Relaxed structures from a DFT study of interstitial Ti in As2Te3 (C2/m)

They can include metastable forms and reference structures, such as a clean host or a free molecule. Learned potentials proposed many of the starting structures, and made any amorphous part.

A periodic cell (As20Te30Ti, charge +4), relaxed in r2SCAN+rVV10:
51
Lattice="-0.8559 0 9.9521 7.3066 -10.0542 0.0239 7.3066 10.0542 0.0239" pbc="T T T"
Te 12.779 0.07 0.301
Te 5.467 5.979 0.286
Te 5.322 -5.851 0.403
Te 5.294 -1.993 0.386
Te 5.316 1.858 0.416
As 2.739 1.874 1.347
As 10.39 -4.387 1.388
As 2.749 -1.986 1.373
As 10.401 0.385 1.388
As 10.049 4.191 1.37
Ti 9.39 -2.001 2.04
Te 7.285 -8.014 2.562
Te 7.309 4.012 2.591
Te 7.249 8.05 2.561
Te 7.507 -3.761 3.161
Te 7.523 -0.238 3.191
Te 3.406 -4.006 3.397
Te 3.386 0.014 3.405
Te 10.916 2.07 3.402
Te 3.577 3.978 3.383
Te 11.458 -2.01 3.713
As 0.847 0.029 4.082
As 8.179 6.034 4.117
As 8.363 -6.084 4.161
As 8.407 2.091 4.184
As 8.961 -1.989 4.935
As 5.284 -5.973 5.741
As 5.255 -1.997 5.747
As 12.569 0.043 5.786
As 5.318 1.979 5.759
As 5.28 6.003 5.773
Te 2.756 -1.999 6.543
Te 2.816 2.03 6.55
Te 10.08 -4.068 6.648
Te 10.061 0.052 6.643
Te 10.092 4.03 6.583
Te 6.242 -7.946 7.282
Te 6.249 -3.98 7.271
Te 6.262 -0.026 7.287
Te 6.259 3.948 7.313
Te 6.142 8.05 7.312
As 10.746 -2.008 8.447
As 3.538 -3.91 8.51
As 3.54 -0.073 8.505
As 10.991 2.285 8.636
As 3.686 3.779 8.613
Te 8.133 -2.01 9.399
Te 0.976 -0.008 9.535
Te 8.377 -6.029 9.617
Te 8.378 2.025 9.622
Te 8.282 6.071 9.564

A periodic cell (As20Te30Ti, charge +2), relaxed in r2SCAN+rVV10:
51
Lattice="-0.8559 0 9.9521 7.3066 -10.0542 0.0239 7.3066 10.0542 0.0239" pbc="T T T"
Te 5.423 -1.995 0.271
Te 5.401 -5.972 0.397
Te 5.413 1.976 0.389
Te 12.875 0.075 0.52
Te 5.584 5.975 0.487
Ti 11.068 -2.02 0.76
As 2.899 -1.984 1.41
As 2.856 1.923 1.395
As 10.146 4.164 1.415
As 10.021 -4.314 1.528
As 10.073 0.327 1.522
Te 7.468 -8.109 2.778
Te 7.604 -3.933 2.841
Te 7.61 -0.044 2.831
Te 7.45 4.119 2.771
Te 7.544 8.065 2.782
Te 3.682 -4.018 3.365
Te 3.684 0.025 3.357
Te 11.274 -1.997 3.517
Te 10.938 1.987 3.476
Te 3.642 4.068 3.451
As 8.445 -6.13 4.269
As 8.744 -1.981 4.308
As 1.202 -0.023 4.261
As 8.432 2.134 4.272
As 8.505 6.088 4.272
As 5.302 -6.022 5.738
As 5.182 -1.994 5.672
As 5.263 2.055 5.721
As 12.67 0.027 5.763
As 5.387 6.041 5.764
Te 10.178 -4.033 6.604
Te 2.721 -1.997 6.617
Te 10.158 0.051 6.6
Te 2.776 2.107 6.592
Te 10.111 3.935 6.601
Te 6.262 -3.983 7.15
Te 6.245 0.018 7.129
Te 6.342 -7.955 7.271
Te 6.341 3.959 7.272
Te 6.202 8.075 7.352
As 10.805 -1.982 8.197
As 3.614 -3.98 8.543
As 3.598 0.024 8.513
As 11.017 2.109 8.689
As 3.721 3.981 8.678
Te 8.048 -1.962 9.307
Te 8.386 -6.009 9.599
Te 1.087 0.026 9.605
Te 8.389 2.023 9.607
Te 8.394 6.045 9.623

A periodic cell (As20Te30Ti, charge +2, atomic moments summing to 1.2 μB), relaxed in r2SCAN+rVV10:
51
Lattice="-0.8559 0 9.9521 7.3066 -10.0542 0.0239 7.3066 10.0542 0.0239" pbc="T T T"
Te 5.34 -1.987 0.28
Te 5.377 -5.915 0.385
Te 5.382 1.926 0.393
Te 12.863 0.148 0.539
Te 5.56 5.921 0.525
Ti 11.103 -1.99 0.772
As 2.818 -1.986 1.444
As 2.808 1.926 1.363
As 10.114 4.145 1.391
As 10.033 -4.309 1.53
As 10.024 0.325 1.522
Te 7.416 -8.039 2.767
Te 7.413 4.052 2.773
Te 7.47 8.062 2.772
Te 7.586 -3.948 2.861
Te 7.588 -0.039 2.875
Te 3.612 -4.015 3.344
Te 3.61 0.033 3.351
Te 10.927 1.995 3.417
Te 3.597 4.064 3.412
Te 11.261 -1.994 3.523
As 1.124 0.023 4.23
As 8.431 6.049 4.25
As 8.422 -6.123 4.326
As 8.727 -1.995 4.325
As 8.451 2.144 4.324
As 5.254 -1.989 5.69
As 5.339 -6.021 5.756
As 12.767 0.071 5.806
As 5.348 2.034 5.761
As 5.46 6.004 5.787
Te 2.768 -1.991 6.544
Te 2.838 2.135 6.506
Te 10.133 3.938 6.532
Te 10.239 -4.033 6.637
Te 10.235 0.042 6.624
Te 6.288 -3.98 7.176
Te 6.292 -0.006 7.183
Te 6.378 -7.95 7.306
Te 6.385 3.967 7.31
Te 6.389 8.066 7.272
As 10.945 -1.99 8.202
As 3.557 -3.96 8.524
As 3.556 -0.018 8.52
As 11.022 2.096 8.677
As 3.728 3.981 8.67
Te 8.088 -1.999 9.304
Te 8.391 -6.002 9.598
Te 1.02 0.024 9.578
Te 8.383 2.02 9.593
Te 8.326 6.051 9.605

A periodic cell (As20Te30Ti), relaxed in r2SCAN+rVV10:
51
Lattice="-0.8559 0 9.9521 7.3066 -10.0542 0.0239 7.3066 10.0542 0.0239" pbc="T T T"
Te 5.425 -6.09 0.299
Te 5.411 -1.947 0.296
Te 5.485 1.977 0.329
Te 12.793 0.033 0.366
Te 5.495 6.034 0.35
As 10.272 -4.016 1.082
As 2.875 -1.984 1.415
As 10.201 3.991 1.459
As 10.309 -0.075 1.59
As 3.017 2.089 1.583
Te 7.032 -4.019 2.494
Te 7.607 -8.021 2.866
Te 7.6 -0.024 2.873
Te 7.637 3.949 2.872
Te 7.632 8.114 2.876
Te 3.879 0.035 3.393
Te 11.182 1.969 3.417
Te 3.984 3.948 3.447
Te 3.721 -4.024 3.462
Te 11.283 -1.932 3.47
Ti 9.644 -4.019 3.671
As 1.393 0.044 4.325
As 8.569 6.031 4.329
As 7.768 -5.738 4.352
As 7.772 -2.308 4.36
As 8.701 1.967 4.352
As 5.155 1.986 5.626
As 5.121 -6.024 5.669
As 5.127 -2.018 5.676
As 12.494 0.022 5.67
As 5.391 6.029 5.814
Te 10.151 -4.023 6.484
Te 10.043 -0.062 6.644
Te 2.716 2.073 6.623
Te 2.63 -2 6.675
Te 9.937 4.001 6.704
Te 6.21 -8.019 7.147
Te 6.204 -0.018 7.14
Te 6.176 -4.024 7.162
Te 6.273 3.919 7.238
Te 6.283 8.134 7.248
As 3.463 -0.007 8.474
As 10.781 2.012 8.503
As 3.631 -4.022 8.635
As 11.056 -1.859 8.595
As 3.74 3.869 8.566
Te 8.454 -1.962 9.64
Te 8.455 -6.082 9.655
Te 1.039 0.044 9.721
Te 8.354 1.969 9.74
Te 8.378 6.024 9.776

A periodic cell (As20Te30Ti, charge -2), relaxed in r2SCAN+rVV10:
51
Lattice="-0.8559 0 9.9521 7.3066 -10.0542 0.0239 7.3066 10.0542 0.0239" pbc="T T T"
Te 5.375 -1.881 0.223
Te 5.389 -6.087 0.272
Te 5.392 1.985 0.296
Te 12.803 0.034 0.44
Te 5.405 6.004 0.374
As 10.169 -3.957 1.111
As 2.903 -2.037 1.361
As 10.191 4.002 1.401
As 10.337 0.009 1.624
As 2.97 2.1 1.622
Te 7.103 -3.854 2.329
Te 7.541 0.031 2.88
Te 7.65 3.975 2.947
Te 7.603 8.042 2.892
Te 7.593 -7.958 3.056
Te 3.837 -4.038 3.34
Te 4.059 4.006 3.331
Te 3.828 0.024 3.404
Te 11.195 -1.99 3.484
Te 11.136 1.979 3.455
Ti 9.491 -4.072 3.67
As 7.646 -2.265 4.3
As 1.359 -0.045 4.35
As 8.705 6.054 4.336
As 8.659 1.969 4.396
As 8.335 -6.12 4.838
As 4.947 2.08 5.581
As 5.955 -6.026 5.663
As 5.191 -2.049 5.686
As 12.467 -0.025 5.686
As 5.365 6.019 5.81
Te 10.101 -3.961 6.454
Te 2.599 -2.047 6.632
Te 2.508 2.079 6.61
Te 10.126 4.02 6.566
Te 10.011 -0.069 6.662
Te 6.152 -0.022 7.11
Te 6.207 3.897 7.174
Te 6.3 8.106 7.208
Te 6.272 -8.158 7.256
Te 6.33 -3.951 7.263
As 3.536 -4.106 8.425
As 10.735 2.133 8.392
As 3.385 -0.043 8.474
As 3.639 3.942 8.578
As 11.037 -1.825 8.69
Te 8.381 -6.047 9.678
Te 8.422 -1.884 9.653
Te 0.962 -0.009 9.7
Te 8.322 1.984 9.724
Te 8.321 6.001 9.744

A periodic cell (As20Te30Ti, charge -4), relaxed in r2SCAN+rVV10:
51
Lattice="-0.8559 0 9.9521 7.3066 -10.0542 0.0239 7.3066 10.0542 0.0239" pbc="T T T"
Te 5.439 -6.237 0.234
Te 5.428 -1.802 0.222
Te 5.307 6.034 0.332
Te 12.739 -0.014 0.407
Te 5.428 2.022 0.375
As 9.91 -4.021 1.094
As 2.97 -2.011 1.317
As 10.288 4.022 1.347
As 10.331 -0.021 1.684
As 3.025 2.037 1.654
Te 7.161 -4.017 2.08
Te 7.51 -8.008 3.037
Te 7.511 -0.042 3.037
Te 7.688 4.094 2.984
Te 7.692 7.966 2.975
Te 4.078 -4.025 3.278
Te 11.268 -2.065 3.385
Te 3.954 4.072 3.354
Te 3.794 0.026 3.476
Te 11.096 1.987 3.51
Ti 9.221 -4.02 3.706
As 1.31 -0.023 4.401
As 8.611 2.035 4.425
As 8.969 6.032 4.373
As 8.196 -6.159 4.79
As 8.209 -1.883 4.796
As 4.738 2.204 5.427
As 12.048 -0.19 5.457
As 5.914 -5.997 5.777
As 5.921 -2.054 5.765
As 5.308 6.036 5.757
Te 10.052 -4.022 6.477
Te 2.756 -2.056 6.603
Te 2.351 2.072 6.648
Te 10.069 4.054 6.63
Te 9.67 -0.051 6.683
Te 6.179 3.885 7.045
Te 6.179 8.179 7.049
Te 6.153 -8.263 7.133
Te 6.137 0.209 7.122
Te 6.583 -4.023 7.458
As 3.44 -0.078 8.334
As 3.59 -4.02 8.357
As 10.76 2.083 8.373
As 3.637 3.933 8.646
As 10.94 -1.917 8.669
Te 8.331 -6.151 9.643
Te 8.334 -1.89 9.643
Te 0.985 -0.005 9.727
Te 8.44 6.027 9.7
Te 8.3 2.005 9.755

A periodic cell (As20Te30Ti, charge -3, atomic moments summing to 0.6 μB), relaxed in r2SCAN+rVV10:
51
Lattice="-0.8559 0 9.9521 7.3066 -10.0542 0.0239 7.3066 10.0542 0.0239" pbc="T T T"
Te 5.396 -6.194 0.203
Te 5.391 -1.852 0.199
Te 12.748 0 0.412
Te 5.447 2.014 0.388
Te 5.318 6.036 0.352
As 9.942 -4.022 1.129
As 2.901 -2.026 1.32
As 10.21 4.037 1.341
As 10.324 -0.003 1.679
As 3.023 2.017 1.657
Te 7.193 -4.028 2.227
Te 7.668 4.063 2.94
Te 7.674 8.003 2.936
Te 7.522 -8.032 3.017
Te 7.52 -0.019 3.021
Te 3.996 -4.022 3.251
Te 11.294 -2.055 3.38
Te 3.979 4.062 3.358
Te 3.811 0.008 3.457
Te 11.107 2.004 3.478
Ti 9.3 -4.019 3.755
As 8.874 6.033 4.331
As 1.329 -0.018 4.398
As 8.629 2.032 4.424
As 8.206 -6.169 4.783
As 8.208 -1.876 4.79
As 4.768 2.215 5.437
As 12.074 -0.207 5.458
As 5.906 -6.023 5.779
As 5.906 -2.025 5.781
As 5.312 6.036 5.783
Te 10.054 -4.022 6.498
Te 2.799 -2.051 6.568
Te 9.68 -0.097 6.642
Te 2.365 2.109 6.616
Te 10.108 4.054 6.589
Te 6.16 0.197 7.144
Te 6.197 3.891 7.054
Te 6.196 8.179 7.058
Te 6.172 -8.24 7.153
Te 6.561 -4.028 7.441
As 3.594 -4.023 8.364
As 3.429 -0.118 8.354
As 10.743 2.126 8.378
As 10.954 -1.92 8.7
As 3.648 3.936 8.677
Te 8.337 -6.145 9.674
Te 8.337 -1.906 9.669
Te 0.964 -0.005 9.709
Te 8.28 2.007 9.731
Te 8.393 6.031 9.669

A periodic cell (As20Te30Ti, charge -1, atomic moments summing to 0.6 μB), relaxed in r2SCAN+rVV10:
51
Lattice="-0.8559 0 9.9521 7.3066 -10.0542 0.0239 7.3066 10.0542 0.0239" pbc="T T T"
Te 5.375 -1.896 0.225
Te 5.412 -6.079 0.277
Te 5.392 1.995 0.285
Te 12.78 0.053 0.448
Te 5.354 6.004 0.38
As 10.118 -3.947 1.099
As 2.884 -2.075 1.361
As 10.209 3.993 1.423
As 10.316 0.007 1.635
As 2.982 2.071 1.637
Te 7.083 -3.864 2.413
Te 7.59 8.039 2.848
Te 7.538 0.042 2.874
Te 7.656 3.969 2.883
Te 7.604 -7.989 3.026
Te 4.067 4.01 3.331
Te 3.796 -4.037 3.368
Te 3.835 0.007 3.388
Te 11.175 -1.972 3.481
Te 11.133 1.997 3.45
Ti 9.485 -4.089 3.665
As 7.697 -2.233 4.332
As 1.36 -0.06 4.331
As 8.643 6.044 4.317
As 8.642 1.977 4.379
As 8.334 -6.151 4.83
As 4.933 2.113 5.522
As 5.932 -6.054 5.707
As 5.224 -2.039 5.728
As 12.494 -0.039 5.718
As 5.341 6.057 5.793
Te 10.08 -3.937 6.45
Te 2.635 -2.044 6.632
Te 2.496 2.087 6.573
Te 10.202 4.013 6.555
Te 10.027 -0.053 6.658
Te 6.145 0.031 7.089
Te 6.181 3.935 7.144
Te 6.307 -8.166 7.284
Te 6.38 -3.97 7.285
Te 6.274 8.101 7.275
As 10.754 2.116 8.409
As 3.59 -4.13 8.45
As 3.412 -0.064 8.492
As 3.61 3.936 8.576
As 11.013 -1.808 8.706
Te 8.394 -1.864 9.64
Te 8.37 -6.058 9.679
Te 0.977 -0.009 9.708
Te 8.339 1.995 9.691
Te 8.379 5.983 9.698

A periodic cell (As20Te30Ti, charge +1, atomic moments summing to 0.6 μB), relaxed in r2SCAN+rVV10:
51
Lattice="-0.8559 0 9.9521 7.3066 -10.0542 0.0239 7.3066 10.0542 0.0239" pbc="T T T"
Te 5.398 -1.992 0.29
Te 5.399 -5.958 0.398
Te 5.41 1.966 0.402
Te 12.856 0.097 0.532
Te 5.555 5.966 0.52
Ti 11.018 -1.998 0.725
As 2.863 -1.986 1.414
As 2.834 1.932 1.384
As 10.132 4.141 1.409
As 10.01 -4.3 1.528
As 10 0.304 1.518
Te 7.434 -8.076 2.751
Te 7.434 4.091 2.772
Te 7.494 8.067 2.775
Te 7.58 -3.938 2.855
Te 7.58 -0.05 2.868
Te 3.636 -4.014 3.354
Te 3.64 0.031 3.358
Te 10.915 1.988 3.44
Te 3.588 4.067 3.44
Te 11.255 -1.996 3.495
As 1.147 0.005 4.222
As 8.454 6.076 4.249
As 8.404 -6.134 4.279
As 8.737 -1.998 4.307
As 8.432 2.146 4.282
As 5.301 -6.029 5.739
As 5.227 -1.992 5.682
As 5.309 2.051 5.743
As 12.753 0.066 5.799
As 5.452 6.013 5.78
Te 10.242 -4.017 6.627
Te 2.753 -1.992 6.59
Te 10.232 0.036 6.617
Te 2.82 2.123 6.574
Te 10.115 3.942 6.599
Te 6.279 -3.988 7.146
Te 6.285 0.003 7.142
Te 6.369 -7.934 7.284
Te 6.38 3.965 7.286
Te 6.371 8.069 7.268
As 10.947 -1.981 8.212
As 3.589 -3.986 8.545
As 3.593 0.007 8.533
As 11.03 2.086 8.706
As 3.74 3.991 8.697
Te 7.996 -1.999 9.323
Te 8.396 -6.001 9.602
Te 1.058 0.036 9.585
Te 8.383 2.012 9.598
Te 8.36 6.041 9.612

A periodic cell (As20Te30Ti, charge +1, atomic moments summing to 1.9 μB), relaxed in r2SCAN+rVV10:
51
Lattice="-0.8559 0 9.9521 7.3066 -10.0542 0.0239 7.3066 10.0542 0.0239" pbc="T T T"
Te 5.35 -1.99 0.283
Te 5.388 -5.907 0.404
Te 5.393 1.924 0.402
Te 5.561 5.905 0.548
Te 12.867 0.167 0.573
Ti 11.106 -1.992 0.794
As 2.829 -1.989 1.425
As 2.829 1.936 1.37
As 10.132 4.141 1.4
As 10.041 -4.292 1.493
As 10.039 0.305 1.497
Te 7.456 8.064 2.746
Te 7.404 -8.011 2.771
Te 7.406 4.029 2.779
Te 7.572 -3.943 2.864
Te 7.573 -0.049 2.864
Te 3.584 -4.014 3.363
Te 3.585 0.036 3.362
Te 10.913 1.981 3.413
Te 3.601 4.088 3.392
Te 11.265 -1.992 3.563
As 1.084 0.032 4.206
As 8.392 6.047 4.234
As 8.433 -6.082 4.322
As 8.729 -1.995 4.323
As 8.439 2.098 4.32
As 5.318 -6.02 5.718
As 5.322 -1.988 5.724
As 5.327 2.028 5.72
As 12.746 0.053 5.825
As 5.442 6.02 5.798
Te 2.819 -1.992 6.541
Te 2.841 2.122 6.492
Te 10.137 3.944 6.518
Te 10.226 -4.033 6.673
Te 10.219 0.051 6.669
Te 6.319 -4.005 7.188
Te 6.324 0.022 7.197
Te 6.363 -7.943 7.293
Te 6.368 3.961 7.291
Te 6.374 8.062 7.299
As 10.912 -1.989 8.254
As 3.565 -3.964 8.517
As 3.568 -0.021 8.514
As 11.049 2.069 8.693
As 3.748 3.998 8.665
Te 8.075 -2 9.206
Te 8.396 -5.997 9.593
Te 1.03 0.04 9.566
Te 8.392 2.014 9.6
Te 8.332 6.032 9.592

A periodic cell (As20Te30Ti, charge +3, atomic moments summing to 0.6 μB), relaxed in r2SCAN+rVV10:
51
Lattice="-0.8559 0 9.9521 7.3066 -10.0542 0.0239 7.3066 10.0542 0.0239" pbc="T T T"
Te 5.358 -1.987 0.276
Te 5.378 -5.923 0.382
Te 5.383 1.934 0.382
Te 12.879 0.116 0.52
Te 5.578 5.957 0.495
Ti 11.131 -1.994 0.789
As 2.84 -1.99 1.441
As 2.824 1.902 1.375
As 10.123 4.171 1.394
As 10.049 -4.315 1.529
As 10.063 0.334 1.527
Te 7.429 -8.069 2.762
Te 7.597 -3.956 2.847
Te 7.601 -0.032 2.843
Te 7.424 4.083 2.763
Te 7.489 8.063 2.764
Te 3.63 -4.018 3.353
Te 3.635 0.027 3.357
Te 10.918 2.003 3.448
Te 3.607 4.066 3.426
Te 11.248 -1.995 3.535
As 1.146 0.003 4.237
As 8.423 -6.133 4.314
As 8.714 -1.991 4.319
As 8.428 2.143 4.308
As 8.45 6.065 4.257
As 5.247 -1.992 5.682
As 5.342 2.043 5.745
As 5.353 -6.024 5.752
As 12.754 0.049 5.806
As 5.452 6.025 5.788
Te 2.833 2.133 6.521
Te 10.145 3.935 6.546
Te 10.228 -4.038 6.604
Te 2.766 -1.995 6.553
Te 10.222 0.054 6.597
Te 6.274 -3.982 7.184
Te 6.269 0.005 7.178
Te 6.366 -7.955 7.311
Te 6.37 3.968 7.308
Te 6.271 8.066 7.379
As 10.835 -1.989 8.186
As 3.569 -3.958 8.524
As 3.565 -0.019 8.513
As 11 2.118 8.671
As 3.704 3.962 8.658
Te 8.111 -1.983 9.293
Te 8.389 -6.015 9.608
Te 1.041 0.014 9.59
Te 8.387 2.026 9.608
Te 8.344 6.053 9.606

A periodic cell (As20Te30Ti, charge +2), relaxed in r2SCAN+rVV10:
51
Lattice="-0.8559 0 9.9521 7.3066 -10.0542 0.0239 7.3066 10.0542 0.0239" pbc="T T T"
Te 5.431 -2.008 0.32
Te 12.648 0.02 0.341
Te 5.339 6.016 0.318
Te 5.4 -5.898 0.458
Te 5.4 1.876 0.464
As 2.817 -2.011 1.335
As 10.216 -4.349 1.414
As 10.216 0.328 1.416
As 2.791 1.854 1.387
As 10.098 4.177 1.408
Ti 9.018 -2.015 2.234
Te 7.413 8.038 2.435
Te 7.283 -8.11 2.528
Te 7.282 4.09 2.532
Te 7.223 -3.89 2.934
Te 7.231 -0.135 2.94
Te 3.424 -4.022 3.412
Te 3.42 -0.002 3.409
Te 10.738 2.05 3.423
Te 3.428 3.983 3.399
Te 11.459 -2.009 3.49
As 0.877 -0.044 4.039
As 8.19 -6.094 4.082
As 8.194 2.075 4.083
As 8.189 6.075 4.069
As 9.373 -2.012 5.018
As 5.412 -6.023 5.786
As 5.527 -2.012 5.771
As 12.603 0.023 5.817
As 5.416 2.001 5.783
As 5.296 6.014 5.796
Te 2.994 -2.01 6.507
Te 2.905 2.035 6.546
Te 10.078 -4.132 6.636
Te 10.076 0.113 6.636
Te 10.207 4.006 6.575
Te 6.284 -8.048 7.316
Te 6.428 -4.037 7.314
Te 6.427 0.013 7.312
Te 6.288 4.026 7.314
Te 6.266 8.047 7.258
As 3.662 -3.932 8.524
As 3.662 -0.09 8.518
As 10.785 -2.009 8.557
As 3.657 3.745 8.642
As 10.96 2.285 8.663
Te 8.175 -2.015 9.465
Te 1.078 -0.046 9.486
Te 8.382 6.076 9.512
Te 8.358 -6.079 9.607
Te 8.355 2.055 9.604

A periodic cell (As20Te30Ti, charge -4), relaxed in r2SCAN+rVV10:
51
Lattice="-0.8559 0 9.9521 7.3066 -10.0542 0.0239 7.3066 10.0542 0.0239" pbc="T T T"
Te 5.403 -6.109 0.206
Te 5.471 -2.015 0.203
Te 5.397 2.095 0.206
Te 12.043 0.069 0.846
Te 4.725 5.969 0.848
As 2.693 1.864 1.2
As 10.012 4.156 1.215
As 2.922 -2.019 1.301
Ti 7.773 -2.025 1.978
As 9.185 -4.259 2.123
As 9.176 0.232 2.147
Te 7.525 8.039 2.216
Te 7.664 -7.903 2.657
Te 7.666 3.854 2.651
Te 6.597 -4.199 2.98
Te 6.592 0.166 2.951
Te 3.413 -4.028 3.314
Te 3.391 -0.001 3.324
Te 11.964 -1.992 3.534
Te 11.806 2.188 3.497
Te 4.503 3.857 3.481
As 9.417 -1.994 3.965
As 0.896 -0.041 3.978
As 8.22 6.048 3.993
As 9.383 -5.71 4.317
As 9.372 1.715 4.323
As 5.407 -6.276 5.668
As 5.408 2.257 5.672
As 5.237 6.128 5.724
As 5.644 -2.016 5.796
As 12.544 -0.087 5.757
Te 9.946 -3.926 6.396
Te 3.079 -2.011 6.357
Te 9.954 -0.081 6.409
Te 2.876 2.11 6.471
Te 10.181 3.933 6.48
Te 6.455 -8.122 7.315
Te 6.445 -4.092 7.29
Te 6.449 0.073 7.291
Te 6.457 4.118 7.308
Te 6.186 8.041 7.307
As 3.776 -4.119 8.355
As 3.778 0.096 8.357
As 10.711 1.93 8.686
As 3.398 4.097 8.674
As 10.618 -2.016 9.198
Te 1.082 -0.028 9.401
Te 8.389 6.053 9.435
Te 8.093 -6.12 9.548
Te 7.989 -2.009 9.454
Te 8.102 2.093 9.539

A periodic cell (As20Te30Ti, charge +4), relaxed in HSE06:
51
Lattice="-0.8559 0 9.9521 7.3066 -10.0542 0.0239 7.3066 10.0542 0.0239" pbc="T T T"
Te 12.759 0.071 0.297
Te 5.443 5.977 0.286
Te 5.314 -5.85 0.381
Te 5.26 -1.994 0.36
Te 5.31 1.856 0.39
As 2.75 1.858 1.339
As 10.384 -4.398 1.373
As 2.747 -1.989 1.371
As 10.398 0.395 1.37
As 10.062 4.205 1.364
Ti 9.398 -2.001 2.01
Te 7.326 -8.019 2.535
Te 7.255 8.05 2.549
Te 7.348 4.014 2.558
Te 7.532 -3.75 3.176
Te 7.553 -0.244 3.201
Te 3.382 -4.008 3.388
Te 3.366 0.015 3.395
Te 10.911 2.045 3.372
Te 3.57 4.006 3.354
Te 11.399 -2.008 3.724
As 8.382 -6.084 4.127
As 0.849 0.022 4.052
As 8.425 2.093 4.146
As 8.177 6.037 4.086
As 8.969 -1.988 4.947
As 5.287 -5.979 5.777
As 5.245 -1.996 5.759
As 12.574 0.048 5.829
As 5.315 1.984 5.794
As 5.283 6.001 5.82
Te 2.757 -1.995 6.555
Te 2.832 2.044 6.564
Te 10.117 4.014 6.596
Te 10.103 -4.051 6.659
Te 10.088 0.039 6.657
Te 6.222 -7.95 7.322
Te 6.222 -3.973 7.271
Te 6.234 -0.032 7.285
Te 6.143 8.055 7.344
Te 6.237 3.951 7.352
As 3.515 -3.9 8.503
As 10.759 -2.01 8.473
As 3.519 -0.084 8.502
As 10.973 2.3 8.646
As 3.668 3.763 8.622
Te 8.156 -2.012 9.381
Te 0.993 -0.016 9.545
Te 8.384 -6.038 9.62
Te 8.383 2.036 9.627
Te 8.299 6.075 9.575

A periodic cell (As20Te30Ti, charge +3, net moment 1 μB), relaxed in HSE06:
51
Lattice="-0.8559 0 9.9521 7.3066 -10.0542 0.0239 7.3066 10.0542 0.0239" pbc="T T T"
Te 5.344 -1.99 0.259
Te 5.363 -5.915 0.364
Te 5.364 1.93 0.366
Te 12.849 0.13 0.51
Te 5.549 5.937 0.48
Ti 11.127 -1.999 0.797
As 2.854 -1.989 1.421
As 2.841 1.888 1.375
As 10.146 4.185 1.395
As 10.08 -4.351 1.535
As 10.094 0.364 1.529
Te 7.506 8.061 2.745
Te 7.457 -8.07 2.762
Te 7.653 -3.964 2.819
Te 7.649 -0.019 2.814
Te 7.454 4.083 2.755
Te 3.628 -4.009 3.341
Te 3.63 0.022 3.342
Te 3.612 4.056 3.439
Te 11.26 -1.992 3.527
Te 10.92 2.012 3.46
As 1.159 -0.002 4.207
As 8.463 6.069 4.227
As 8.443 -6.118 4.301
As 8.744 -1.988 4.281
As 8.441 2.129 4.291
As 5.226 -1.992 5.717
As 5.342 -6.032 5.769
As 12.723 0.042 5.824
As 5.332 2.051 5.765
As 5.416 6.03 5.803
Te 2.844 2.139 6.526
Te 10.211 -4.033 6.61
Te 2.76 -1.993 6.576
Te 10.209 0.05 6.603
Te 10.16 3.93 6.551
Te 6.248 -3.977 7.206
Te 6.243 -0.003 7.2
Te 6.338 -7.971 7.317
Te 6.337 3.983 7.314
Te 6.222 8.063 7.362
As 10.786 -1.987 8.179
As 3.561 -3.953 8.527
As 3.558 -0.025 8.521
As 10.99 2.135 8.674
As 3.689 3.945 8.659
Te 8.113 -1.986 9.316
Te 8.412 -6.033 9.627
Te 1.059 0.013 9.609
Te 8.411 2.045 9.625
Te 8.365 6.06 9.63

A periodic cell (As20Te30Ti, charge +2), relaxed in HSE06:
51
Lattice="-0.8559 0 9.9521 7.3066 -10.0542 0.0239 7.3066 10.0542 0.0239" pbc="T T T"
Te 5.401 -1.995 0.262
Te 5.391 -5.959 0.378
Te 5.394 1.967 0.378
Te 12.86 0.072 0.509
Te 5.565 5.994 0.468
Ti 11.057 -2.008 0.757
As 2.918 -1.986 1.392
As 2.861 1.905 1.394
As 10.162 4.173 1.405
As 10.097 0.342 1.529
As 10.044 -4.32 1.553
Te 7.477 4.118 2.749
Te 7.543 8.062 2.748
Te 7.491 -8.121 2.762
Te 7.649 -3.946 2.822
Te 7.652 -0.029 2.805
Te 3.661 -4.019 3.355
Te 3.671 0.013 3.352
Te 11.267 -1.996 3.505
Te 10.912 2 3.493
Te 3.615 4.048 3.476
As 1.203 -0.031 4.211
As 8.422 2.136 4.247
As 8.495 6.081 4.221
As 8.435 -6.148 4.255
As 8.759 -1.978 4.256
As 5.182 -1.991 5.706
As 5.249 2.073 5.745
As 5.304 -6.037 5.768
As 12.668 0.035 5.793
As 5.369 6.029 5.78
Te 10.178 -4.035 6.607
Te 2.743 -1.998 6.631
Te 10.168 0.044 6.595
Te 2.794 2.11 6.611
Te 10.145 3.94 6.619
Te 6.223 0.029 7.138
Te 6.249 -3.976 7.17
Te 6.324 -7.979 7.288
Te 6.319 3.98 7.284
Te 6.161 8.064 7.353
As 10.767 -1.987 8.168
As 3.607 -3.976 8.542
As 3.587 0.027 8.516
As 11.014 2.118 8.709
As 3.718 3.982 8.716
Te 8.073 -1.954 9.297
Te 8.415 -6.016 9.649
Te 1.097 0.02 9.621
Te 8.42 2.029 9.634
Te 8.408 6.052 9.634
